Relaxed structures: Y3Sc4N7

The amount of O in Y3Sc4N7 was varied, by putting it in place of one N atom (next to 3 Sc and 3 Y) in cells of 28 and 14 atoms. In each cell the atoms and the lattice relaxed.

Y3Sc4N7 (C2/m), relaxed in r2SCAN (VASP):
{"group": "C2/m", "cell": {"a": 14.483, "b": 3.303, "c": 8.12, "beta": 112.11}, "sites": [["N", "2c", 0, 0, 0.5], ["N", "4i", 0.0715, 0.5, 0.2279], ["N", "4i", 0.1392, 0, 0.9173], ["N", "4i", 0.2096, 0.5, 0.6323], ["Sc", "4i", 0.0681, 0.5, 0.7073], ["Sc", "4i", 0.1409, 0, 0.4331], ["Y", "2a", 0, 0, 0], ["Y", "4i", 0.2166, 0.5, 0.1499]]}

Y3Sc4N7 (C2/m), relaxed in PBEsol (GPAW):
{"group": "C2/m", "cell": {"a": 14.338, "b": 3.27, "c": 8.038, "beta": 112.1}, "sites": [["N", "2c", 0, 0, 0.5], ["N", "4i", 0.0714, 0.5, 0.228], ["N", "4i", 0.1392, 0, 0.9169], ["N", "4i", 0.2097, 0.5, 0.6321], ["Sc", "4i", 0.0684, 0.5, 0.7069], ["Sc", "4i", 0.1409, 0, 0.4328], ["Y", "2a", 0, 0, 0], ["Y", "4i", 0.2163, 0.5, 0.1496]]}

O substituting for N (next to 3 Sc and 3 Y) in Y3Sc4N7 (C2/m), 7.14% O, relaxed in r2SCAN (VASP):
28
Lattice="0.0002 -6.5923 0.0002 7.2282 -1.6483 -0.0031 -3.0466 -3.2963 7.5133" pbc="T T T"
Y 0.002 -6.578 0.025
Y 0.002 -3.31 0.025
N 4.964 -4.931 0.606
N 4.969 -1.661 0.613
Y 2.675 -4.948 1.119
Y 2.673 -1.645 1.113
N 0.338 -4.941 1.69
N 0.336 -1.651 1.703
Sc 5.343 -6.597 2.213
Sc 5.356 -3.293 2.188
N 3.078 -6.589 2.782
N 3.076 -3.3 2.779
Sc 0.717 -3.291 3.25
Sc 0.733 -6.598 3.256
N 5.693 -8.231 3.765
N 5.698 -4.955 3.767
Sc 3.447 -8.277 4.231
Sc 3.453 -4.909 4.23
N 1.128 -8.235 4.745
N 1.101 -4.95 4.752
Sc -1.176 -8.242 5.309
Sc -1.114 -4.943 5.301
N 3.839 -9.891 5.796
O 3.837 -6.591 5.812
Y 1.511 -9.885 6.394
Y 1.488 -6.596 6.401
N -0.791 -9.902 6.887
N -0.782 -6.58 6.882

O substituting for N (next to 3 Sc and 3 Y) in Y3Sc4N7 (C2/m), 7.14% O, relaxed in PBEsol (GPAW):
28
Lattice="0.0003 -6.5272 -0.0002 7.157 -1.6321 -0.0031 -3.0165 -3.2633 7.4395" pbc="T T T"
Y 0.001 -6.515 0.022
Y 0.002 -3.276 0.023
N 4.914 -4.883 0.604
N 4.919 -1.644 0.611
Y 2.645 -4.899 1.106
Y 2.643 -1.629 1.101
N 0.332 -4.892 1.674
N 0.331 -1.635 1.688
Sc 5.287 -6.531 2.191
Sc 5.298 -3.26 2.17
N 3.047 -6.524 2.755
N 3.045 -3.267 2.753
Sc 0.725 -6.532 3.221
Sc 0.711 -3.259 3.216
N 5.638 -8.149 3.727
N 5.642 -4.906 3.73
Sc 3.413 -8.192 4.193
Sc 3.418 -4.863 4.193
N 1.117 -8.153 4.696
N 1.093 -4.9 4.703
Sc -1.103 -4.894 5.247
Sc -1.158 -8.16 5.254
N 3.804 -9.792 5.737
O 3.802 -6.526 5.752
Y 1.498 -9.787 6.333
Y 1.479 -6.53 6.339
N -0.782 -9.804 6.816
N -0.772 -6.515 6.811

O substituting for N (next to 3 Sc and 3 Y) in Y3Sc4N7 (C2/m), 14.3% O, relaxed in r2SCAN (VASP):
14
Lattice="0 -3.2941 0 -7.2123 1.647 -0.0001 3.0367 0 -7.5028" pbc="T T T"
Y -4.172 -1.647 -7.451
N 0.784 0 -6.899
Y -1.508 0 -6.394
N -3.842 0 -5.819
Sc 1.16 -1.647 -5.3
N -1.104 -1.647 -4.708
Sc -3.448 -1.647 -4.255
N 1.498 0 -3.728
Sc -0.746 0 -3.305
N -3.05 0 -2.758
Sc -5.292 0 -2.211
O -0.344 -1.647 -1.701
Y -2.684 -1.647 -1.103
N -4.963 -1.647 -0.638

O substituting for N (next to 3 Sc and 3 Y) in Y3Sc4N7 (C2/m), 14.3% O, relaxed in PBEsol (GPAW):
14
Lattice="0 -3.2613 0 -7.1427 1.6306 0.0005 3.008 0 -7.4291" pbc="T T T"
Y -4.131 -1.631 -7.382
N 0.776 0 -6.826
Y -1.496 0 -6.331
N -3.807 0 -5.76
Sc 1.145 -1.631 -5.247
N -1.095 -1.631 -4.661
Sc -3.414 -1.631 -4.215
N 1.485 0 -3.692
Sc -0.739 0 -3.266
N -3.02 0 -2.733
Sc -5.24 0 -2.189
O -0.338 -1.631 -1.687
Y -2.653 -1.631 -1.092
N -4.912 -1.631 -0.633
